Relaxed structures: SiO2

In SiO2, one O atom in 16 was replaced by N, F or P. All runs used one cell of 24 atoms, in which the atoms and the lattice relaxed.

SiO2 (P42/mnm), relaxed in MS2 (VASP):
{"group": "P4_2/mnm", "cell": {"a": 4.179, "c": 2.676}, "sites": [["O", "4g", 0.1939, 0.1939, 0.5], ["Si", "2a", 0, 0, 0]]}

N substituting for O in SiO2 (P42/mnm), 1 in 16, spin-polarized, relaxed in PBEsol (VASP):
{"group": "Imm2", "cell": {"a": 5.944, "b": 10.773, "c": 5.947}, "sites": [["N", "2a", 0, 0, 0.3025], ["O", "2a", 0, 0, 0.6981], ["O", "2b", 0, 0.5, 0.3062], ["O", "2b", 0, 0.5, 0.6939], ["O", "4d", 0, 0.2504, 0.6944], ["O", "4d", 0, 0.2515, 0.306], ["O", "8e", 0.1938, 0.3754, 0.0004], ["O", "8e", 0.1949, 0.126, 0.9986], ["Si", "2a", 0, 0, 0.9978], ["Si", "2b", 0, 0.5, 0.0009], ["Si", "4d", 0, 0.1259, 0.5015], ["Si", "4d", 0, 0.2498, 0.0008], ["Si", "4d", 0, 0.3751, 0.4996]]}

F substituting for O in SiO2 (P42/mnm), 1 in 16, relaxed in PBEsol (VASP):
{"group": "Imm2", "cell": {"a": 5.968, "b": 10.887, "c": 6.074}, "sites": [["F", "2a", 0, 0, 0.7209], ["O", "2a", 0, 0, 0.3091], ["O", "2b", 0, 0.5, 0.3065], ["O", "2b", 0, 0.5, 0.6917], ["O", "4d", 0, 0.2527, 0.6911], ["O", "4d", 0, 0.2544, 0.3025], ["O", "8e", 0.1934, 0.1256, 0.0022], ["O", "8e", 0.1943, 0.3757, 0.9985], ["Si", "2a", 0, 0, 0.0229], ["Si", "2b", 0, 0.5, 0.9987], ["Si", "4d", 0, 0.1337, 0.4863], ["Si", "4d", 0, 0.2503, 0.9938], ["Si", "4d", 0, 0.377, 0.4999]]}

P substituting for O in SiO2 (P42/mnm), 1 in 16, spin-polarized, relaxed in PBEsol (VASP):
{"group": "Imm2", "cell": {"a": 5.996, "b": 10.941, "c": 6.267}, "sites": [["O", "2a", 0, 0, 0.3092], ["O", "2b", 0, 0.5, 0.3134], ["O", "2b", 0, 0.5, 0.6883], ["O", "4d", 0, 0.2544, 0.6887], ["O", "4d", 0, 0.2575, 0.3092], ["O", "8e", 0.1888, 0.3735, 0.9865], ["O", "8e", 0.1937, 0.1299, 0.0169], ["P", "2a", 0, 0, 0.7132], ["Si", "2a", 0, 0, 0.0439], ["Si", "2b", 0, 0.5, 0.9824], ["Si", "4d", 0, 0.1382, 0.4848], ["Si", "4d", 0, 0.2502, 0.9837], ["Si", "4d", 0, 0.3768, 0.5015]]}

P substituting for O in SiO2 (P42/mnm), 1 in 16, spin-polarized, relaxed in MS2 (VASP):
{"group": "Imm2", "cell": {"a": 5.978, "b": 10.907, "c": 6.262}, "sites": [["O", "2a", 0, 0, 0.6907], ["O", "2b", 0, 0.5, 0.3116], ["O", "2b", 0, 0.5, 0.6843], ["O", "4d", 0, 0.2543, 0.3113], ["O", "4d", 0, 0.2576, 0.689], ["O", "8e", 0.1884, 0.3735, 0.0139], ["O", "8e", 0.1933, 0.13, 0.9825], ["P", "2a", 0, 0, 0.287], ["Si", "2a", 0, 0, 0.9561], ["Si", "2b", 0, 0.5, 0.0207], ["Si", "4d", 0, 0.1382, 0.5149], ["Si", "4d", 0, 0.2502, 0.0181], ["Si", "4d", 0, 0.3768, 0.4986]]}
